Relaxed structures: Ta2Nb2AsP3

In Ta2Nb2AsP3, every P atom was replaced by N, Sb or Bi. Each began in the structure of Ta2Nb2AsP3, and the atoms and the lattice relaxed within its symmetry.

Ta2Nb2AsP3 (Pmm2), relaxed in HSE06:
{"group": "Pmm2", "cell": {"a": 3.336, "b": 3.354, "c": 11.448}, "sites": [["As", "1a", 0, 0, 0.0826], ["Nb", "1c", 0.5, 0, 0.7481], ["Nb", "1d", 0.5, 0.5, 0.9938], ["P", "1b", 0, 0.5, 0.8293], ["P", "1c", 0.5, 0, 0.3361], ["P", "1d", 0.5, 0.5, 0.5832], ["Ta", "1a", 0, 0, 0.5016], ["Ta", "1b", 0, 0.5, 0.2559]]}

Ta2Nb2AsP3 (Pmm2), relaxed in HSEsol:
{"group": "Pmm2", "cell": {"a": 3.319, "b": 3.337, "c": 11.362}, "sites": [["As", "1a", 0, 0, 0.0826], ["Nb", "1c", 0.5, 0, 0.7482], ["Nb", "1d", 0.5, 0.5, 0.994], ["P", "1b", 0, 0.5, 0.8292], ["P", "1c", 0.5, 0, 0.336], ["P", "1d", 0.5, 0.5, 0.5831], ["Ta", "1a", 0, 0, 0.5016], ["Ta", "1b", 0, 0.5, 0.2559]]}

Ta2Nb2AsN3 (Pmm2), relaxed in PBEsol:
{"group": "Pmm2", "cell": {"a": 2.965, "b": 3.012, "c": 10.921}, "sites": [["As", "1a", 0, 0, 0.0903], ["N", "1b", 0, 0.5, 0.8138], ["N", "1c", 0.5, 0, 0.3507], ["N", "1d", 0.5, 0.5, 0.5803], ["Nb", "1c", 0.5, 0, 0.739], ["Nb", "1d", 0.5, 0.5, 0.9695], ["Ta", "1a", 0, 0, 0.5079], ["Ta", "1b", 0, 0.5, 0.279]]}

Ta2Nb2AsN3 (Pmm2), relaxed in HSE06:
{"group": "Pmm2", "cell": {"a": 2.97, "b": 3.019, "c": 10.917}, "sites": [["As", "1a", 0, 0, 0.0891], ["N", "1b", 0, 0.5, 0.8143], ["N", "1c", 0.5, 0, 0.3505], ["N", "1d", 0.5, 0.5, 0.5803], ["Nb", "1c", 0.5, 0, 0.7396], ["Nb", "1d", 0.5, 0.5, 0.9702], ["Ta", "1a", 0, 0, 0.5081], ["Ta", "1b", 0, 0.5, 0.2784]]}

Ta2Nb2AsN3 (Pmm2), relaxed in HSEsol:
{"group": "Pmm2", "cell": {"a": 2.953, "b": 3.002, "c": 10.854}, "sites": [["As", "1a", 0, 0, 0.0892], ["N", "1b", 0, 0.5, 0.8143], ["N", "1c", 0.5, 0, 0.3505], ["N", "1d", 0.5, 0.5, 0.5804], ["Nb", "1c", 0.5, 0, 0.7396], ["Nb", "1d", 0.5, 0.5, 0.9703], ["Ta", "1a", 0, 0, 0.508], ["Ta", "1b", 0, 0.5, 0.2783]]}

Ta2Nb2AsSb3 (Pmm2), relaxed in PBEsol:
{"group": "Pmm2", "cell": {"a": 3.596, "b": 3.64, "c": 12.117}, "sites": [["As", "1a", 0, 0, 0.9184], ["Nb", "1b", 0, 0.5, 0.2452], ["Nb", "1d", 0.5, 0.5, 0.9866], ["Sb", "1b", 0, 0.5, 0.6749], ["Sb", "1c", 0.5, 0, 0.1604], ["Sb", "1d", 0.5, 0.5, 0.4178], ["Ta", "1a", 0, 0, 0.504], ["Ta", "1c", 0.5, 0, 0.7622]]}

Ta2Nb2AsSb3 (Pmm2), relaxed in HSE06:
{"group": "Pmm2", "cell": {"a": 3.604, "b": 3.638, "c": 12.188}, "sites": [["As", "1a", 0, 0, 0.9183], ["Nb", "1b", 0, 0.5, 0.2449], ["Nb", "1d", 0.5, 0.5, 0.987], ["Sb", "1b", 0, 0.5, 0.6748], ["Sb", "1c", 0.5, 0, 0.1603], ["Sb", "1d", 0.5, 0.5, 0.4171], ["Ta", "1a", 0, 0, 0.5041], ["Ta", "1c", 0.5, 0, 0.763]]}

Ta2Nb2AsSb3 (Pmm2), relaxed in HSEsol:
{"group": "Pmm2", "cell": {"a": 3.581, "b": 3.617, "c": 12.083}, "sites": [["As", "1a", 0, 0, 0.9185], ["Nb", "1b", 0, 0.5, 0.2449], ["Nb", "1d", 0.5, 0.5, 0.987], ["Sb", "1b", 0, 0.5, 0.6748], ["Sb", "1c", 0.5, 0, 0.1604], ["Sb", "1d", 0.5, 0.5, 0.4173], ["Ta", "1a", 0, 0, 0.504], ["Ta", "1c", 0.5, 0, 0.7627]]}

Ta2Nb2AsBi3 (Pmm2), relaxed in PBEsol:
{"group": "Pmm2", "cell": {"a": 3.657, "b": 3.707, "c": 12.462}, "sites": [["As", "1a", 0, 0, 0.9182], ["Bi", "1b", 0, 0.5, 0.6775], ["Bi", "1c", 0.5, 0, 0.1568], ["Bi", "1d", 0.5, 0.5, 0.4171], ["Nb", "1b", 0, 0.5, 0.2438], ["Nb", "1d", 0.5, 0.5, 0.9812], ["Ta", "1a", 0, 0, 0.506], ["Ta", "1c", 0.5, 0, 0.769]]}

Ta2Nb2AsBi3 (Pmm2), relaxed in HSE06:
{"group": "Pmm2", "cell": {"a": 3.664, "b": 3.706, "c": 12.508}, "sites": [["As", "1a", 0, 0, 0.9179], ["Bi", "1b", 0, 0.5, 0.6772], ["Bi", "1c", 0.5, 0, 0.1571], ["Bi", "1d", 0.5, 0.5, 0.4167], ["Nb", "1b", 0, 0.5, 0.2438], ["Nb", "1d", 0.5, 0.5, 0.9818], ["Ta", "1a", 0, 0, 0.5056], ["Ta", "1c", 0.5, 0, 0.7693]]}

Ta2Nb2AsBi3 (Pmm2), relaxed in HSEsol:
{"group": "Pmm2", "cell": {"a": 3.637, "b": 3.683, "c": 12.397}, "sites": [["As", "1a", 0, 0, 0.9181], ["Bi", "1b", 0, 0.5, 0.6772], ["Bi", "1c", 0.5, 0, 0.1572], ["Bi", "1d", 0.5, 0.5, 0.4168], ["Nb", "1b", 0, 0.5, 0.2437], ["Nb", "1d", 0.5, 0.5, 0.982], ["Ta", "1a", 0, 0, 0.5056], ["Ta", "1c", 0.5, 0, 0.7688]]}
